Relaxed structures: TaNb2WS8

In TaNb2WS8, one S atom in 32 (site 3 of 4) was replaced by P or Se. All runs used one cell of 48 atoms, in which the atoms and the lattice relaxed.

TaNb2WS8 (P-6m2), relaxed in r2SCAN+rVV10+SOC:
{"group": "P-6m2", "cell": {"a": 3.291, "c": 24.686}, "sites": [["Nb", "2g", 0, 0, 0.2506], ["S", "2g", 0, 0, 0.0633], ["S", "2g", 0, 0, 0.4384], ["S", "2h", "1/3", "2/3", 0.1871], ["S", "2h", "1/3", "2/3", 0.3142], ["Ta", "1c", "1/3", "2/3", 0], ["W", "1d", "1/3", "2/3", 0.5]]}

TaNb2WS8 (P-6m2), relaxed in HSE06+D3(BJ):
{"group": "P-6m2", "cell": {"a": 3.236, "c": 23.684}, "sites": [["Nb", "2g", 0, 0, 0.2504], ["S", "2g", 0, 0, 0.0661], ["S", "2g", 0, 0, 0.4358], ["S", "2h", "1/3", "2/3", 0.1845], ["S", "2h", "1/3", "2/3", 0.3165], ["Ta", "1c", "1/3", "2/3", 0], ["W", "1d", "1/3", "2/3", 0.5]]}

P substituting for S (site 3 of 4) in TaNb2WS8 (P-6m2), 1 in 32, relaxed in r2SCAN+D3(BJ) (doubtful: the cells may differ in a second way, such as a distortion that only some of them made, so their differences needn't come from the stated change):
{"group": "P3m1", "cell": {"a": 6.584, "c": 24.487}, "sites": [["Nb", "1b", "1/3", "2/3", 0.2502], ["Nb", "1b", "1/3", "2/3", 0.7494], ["Nb", "3d", 0.3233, 0.1617, 0.2504], ["Nb", "3d", 0.3272, 0.1636, 0.7509], ["P", "1a", 0, 0, 0.8151], ["S", "1a", 0, 0, 0.1848], ["S", "1a", 0, 0, 0.3161], ["S", "1a", 0, 0, 0.6848], ["S", "1b", "1/3", "2/3", 0.061], ["S", "1b", "1/3", "2/3", 0.4384], ["S", "1b", "1/3", "2/3", 0.5623], ["S", "1b", "1/3", "2/3", 0.937], ["S", "3d", 0.0004, 0.5002, 0.686], ["S", "3d", 0.0014, 0.5007, 0.8137], ["S", "3d", 0.3302, 0.1651, 0.935], ["S", "3d", 0.3313, 0.1656, 0.0633], ["S", "3d", 0.3333, 0.1667, 0.4384], ["S", "3d", 0.3335, 0.1667, 0.5623], ["S", "3d", 0.5009, 0.0019, 0.3137], ["S", "3d", 0.501, 0.0021, 0.1872], ["Ta", "1a", 0, 0, 0.9995], ["Ta", "3d", 0.5049, 0.0099, 0.999], ["W", "1a", 0, 0, 0.5005], ["W", "3d", 0, 0.5, 0.5004]]}

P substituting for S (site 3 of 4) in TaNb2WS8 (P-6m2), 1 in 32, relaxed in rVV10:
{"group": "P3m1", "cell": {"a": 6.665, "c": 24.636}, "sites": [["Nb", "1b", "1/3", "2/3", 0.2503], ["Nb", "1b", "1/3", "2/3", 0.7491], ["Nb", "3d", 0.3327, 0.1664, 0.7509], ["Nb", "3d", 0.333, 0.1665, 0.2503], ["P", "1a", 0, 0, 0.814], ["S", "1a", 0, 0, 0.1859], ["S", "1a", 0, 0, 0.3149], ["S", "1a", 0, 0, 0.685], ["S", "1b", "1/3", "2/3", 0.0633], ["S", "1b", "1/3", "2/3", 0.4377], ["S", "1b", "1/3", "2/3", 0.563], ["S", "1b", "1/3", "2/3", 0.9352], ["S", "3d", 0.0011, 0.5005, 0.685], ["S", "3d", 0.0025, 0.5013, 0.8144], ["S", "3d", 0.3326, 0.1663, 0.9349], ["S", "3d", 0.3333, 0.1666, 0.4377], ["S", "3d", 0.3333, 0.1667, 0.0637], ["S", "3d", 0.3334, 0.1667, 0.563], ["S", "3d", 0.5, 0.0001, 0.186], ["S", "3d", 0.5, 0.0001, 0.3149], ["Ta", "1a", 0, 0, 0.9997], ["Ta", "3d", 0.5007, 0.0014, 0.9992], ["W", "1a", 0, 0, 0.5005], ["W", "3d", 0.5, 0, 0.5004]]}

P substituting for S (site 3 of 4) in TaNb2WS8 (P-6m2), 1 in 32, relaxed in r2SCAN+rVV10+SOC (doubtful: the cells may differ in a second way, such as a distortion that only some of them made, so their differences needn't come from the stated change):
{"group": "P3m1", "cell": {"a": 6.591, "c": 24.628}, "sites": [["Nb", "1b", "1/3", "2/3", 0.2503], ["Nb", "1b", "1/3", "2/3", 0.7494], ["Nb", "3d", 0.3237, 0.1619, 0.2504], ["Nb", "3d", 0.3268, 0.1634, 0.7508], ["P", "1a", 0, 0, 0.8148], ["S", "1a", 0, 0, 0.1851], ["S", "1a", 0, 0, 0.3158], ["S", "1a", 0, 0, 0.6849], ["S", "1b", "1/3", "2/3", 0.0611], ["S", "1b", "1/3", "2/3", 0.4385], ["S", "1b", "1/3", "2/3", 0.562], ["S", "1b", "1/3", "2/3", 0.9373], ["S", "3d", 0.0004, 0.5002, 0.6862], ["S", "3d", 0.0012, 0.5006, 0.8133], ["S", "3d", 0.3305, 0.1652, 0.9355], ["S", "3d", 0.3314, 0.1657, 0.0632], ["S", "3d", 0.3333, 0.1667, 0.4386], ["S", "3d", 0.3335, 0.1668, 0.562], ["S", "3d", 0.5009, 0.0018, 0.3134], ["S", "3d", 0.501, 0.002, 0.1874], ["Ta", "1a", 0, 0, 0.9997], ["Ta", "3d", 0.5045, 0.009, 0.9992], ["W", "1a", 0, 0, 0.5004], ["W", "3d", 0, 0.5, 0.5003]]}

P substituting for S (site 3 of 4) in TaNb2WS8 (P-6m2), 1 in 32, relaxed in HSE06+D3(BJ) (doubtful: the cells may differ in a second way, such as a distortion that only some of them made, so their differences needn't come from the stated change):
{"group": "P3m1", "cell": {"a": 6.485, "c": 23.596}, "sites": [["Nb", "1b", "1/3", "2/3", 0.2499], ["Nb", "1b", "1/3", "2/3", 0.7497], ["Nb", "3d", 0.3211, 0.1605, 0.2502], ["Nb", "3d", 0.3269, 0.1634, 0.7514], ["P", "1a", 0, 0, 0.8181], ["S", "1a", 0, 0, 0.182], ["S", "1a", 0, 0, 0.3185], ["S", "1a", 0, 0, 0.683], ["S", "1b", "1/3", "2/3", 0.0629], ["S", "1b", "1/3", "2/3", 0.436], ["S", "1b", "1/3", "2/3", 0.5646], ["S", "1b", "1/3", "2/3", 0.9347], ["S", "3d", 0.0016, 0.5008, 0.8161], ["S", "3d", 0.3285, 0.1643, 0.9322], ["S", "3d", 0.3309, 0.1654, 0.0659], ["S", "3d", 0.3334, 0.1667, 0.4361], ["S", "3d", 0.3336, 0.1668, 0.5647], ["S", "3d", 0.5001, 0.0002, 0.6842], ["S", "3d", 0.5013, 0.0027, 0.3154], ["S", "3d", 0.5016, 0.0031, 0.185], ["Ta", "1a", 0, 0, 0.9997], ["Ta", "3d", 0.5059, 0.0118, 0.9987], ["W", "1a", 0, 0, 0.5005], ["W", "3d", 0.0001, 0.5, 0.5004]]}

Se substituting for S (site 3 of 4) in TaNb2WS8 (P-6m2), 1 in 32, relaxed in r2SCAN+D3(BJ) (doubtful: the cells may differ in a second way, such as a distortion that only some of them made, so their differences needn't come from the stated change):
{"group": "P3m1", "cell": {"a": 6.584, "c": 24.613}, "sites": [["Nb", "1b", "1/3", "2/3", 0.2509], ["Nb", "1b", "1/3", "2/3", 0.7479], ["Nb", "3d", 0.3253, 0.1626, 0.7476], ["Nb", "3d", 0.343, 0.1715, 0.2509], ["S", "1a", 0, 0, 0.189], ["S", "1a", 0, 0, 0.313], ["S", "1a", 0, 0, 0.6832], ["S", "1b", "1/3", "2/3", 0.0662], ["S", "1b", "1/3", "2/3", 0.4379], ["S", "1b", "1/3", "2/3", 0.5612], ["S", "1b", "1/3", "2/3", 0.9362], ["S", "3d", 0.0022, 0.5011, 0.315], ["S", "3d", 0.0023, 0.5012, 0.187], ["S", "3d", 0.3332, 0.1666, 0.5612], ["S", "3d", 0.3333, "1/6", 0.4378], ["S", "3d", 0.3356, 0.1678, 0.064], ["S", "3d", 0.3358, 0.1679, 0.9385], ["S", "3d", 0.501, 0.002, 0.8105], ["S", "3d", 0.5011, 0.0021, 0.6847], ["Se", "1a", 0, 0, 0.82], ["Ta", "1a", 0, 0, 0.0014], ["Ta", "3d", 0.0094, 0.5047, 0.0013], ["W", "1a", 0, 0, 0.4995], ["W", "3d", 0.5, 0, 0.4995]]}

Se substituting for S (site 3 of 4) in TaNb2WS8 (P-6m2), 1 in 32, relaxed in rVV10 (doubtful: this method may have relaxed the cell to another structure than the given one):
{"group": "P3m1", "cell": {"a": 6.668, "c": 24.755}, "sites": [["Nb", "1b", "1/3", "2/3", 0.2509], ["Nb", "1b", "1/3", "2/3", 0.7477], ["Nb", "3d", 0.3335, 0.1668, 0.2509], ["Nb", "3d", 0.3442, 0.1721, 0.7478], ["S", "1a", 0, 0, 0.1869], ["S", "1a", 0, 0, 0.3151], ["S", "1a", 0, 0, 0.6864], ["S", "1b", "1/3", "2/3", 0.0655], ["S", "1b", "1/3", "2/3", 0.4372], ["S", "1b", "1/3", "2/3", 0.5618], ["S", "1b", "1/3", "2/3", 0.9366], ["S", "3d", 0, 0.5, 0.1869], ["S", "3d", 0.0001, 0.5, 0.3151], ["S", "3d", 0.0017, 0.5009, 0.8122], ["S", "3d", 0.0025, 0.5012, 0.683], ["S", "3d", 0.3331, 0.1666, 0.5618], ["S", "3d", 0.3334, 0.1667, 0.4372], ["S", "3d", 0.3339, 0.167, 0.065], ["S", "3d", 0.334, 0.167, 0.9373], ["Se", "1a", 0, 0, 0.8177], ["Ta", "1a", 0, 0, 0.0012], ["Ta", "3d", 0.0022, 0.5011, 0.0011], ["W", "1a", 0, 0, 0.4995], ["W", "3d", 0.5, 0, 0.4995]]}

Se substituting for S (site 3 of 4) in TaNb2WS8 (P-6m2), 1 in 32, relaxed in r2SCAN+rVV10+SOC (doubtful: the cells may differ in a second way, such as a distortion that only some of them made, so their differences needn't come from the stated change):
{"group": "P3m1", "cell": {"a": 6.591, "c": 24.758}, "sites": [["Nb", "1b", "1/3", "2/3", 0.2509], ["Nb", "1b", "1/3", "2/3", 0.7479], ["Nb", "3d", 0.3259, 0.163, 0.7477], ["Nb", "3d", 0.3423, 0.1712, 0.2509], ["S", "1a", 0, 0, 0.1892], ["S", "1a", 0, 0, 0.3129], ["S", "1a", 0, 0, 0.6837], ["S", "1b", "1/3", "2/3", 0.0656], ["S", "1b", "1/3", "2/3", 0.4382], ["S", "1b", "1/3", "2/3", 0.5609], ["S", "1b", "1/3", "2/3", 0.9366], ["S", "3d", 0.0021, 0.501, 0.3147], ["S", "3d", 0.0022, 0.5011, 0.1873], ["S", "3d", 0.3332, 0.1666, 0.5609], ["S", "3d", 0.3333, 0.1667, 0.4381], ["S", "3d", 0.3354, 0.1677, 0.0637], ["S", "3d", 0.3356, 0.1678, 0.9387], ["S", "3d", 0.5009, 0.0018, 0.8103], ["S", "3d", 0.501, 0.002, 0.6849], ["Se", "1a", 0, 0, 0.8197], ["Ta", "1a", 0, 0, 0.0013], ["Ta", "3d", 0.0085, 0.5042, 0.0012], ["W", "1a", 0, 0, 0.4995], ["W", "3d", 0.5, 0, 0.4995]]}
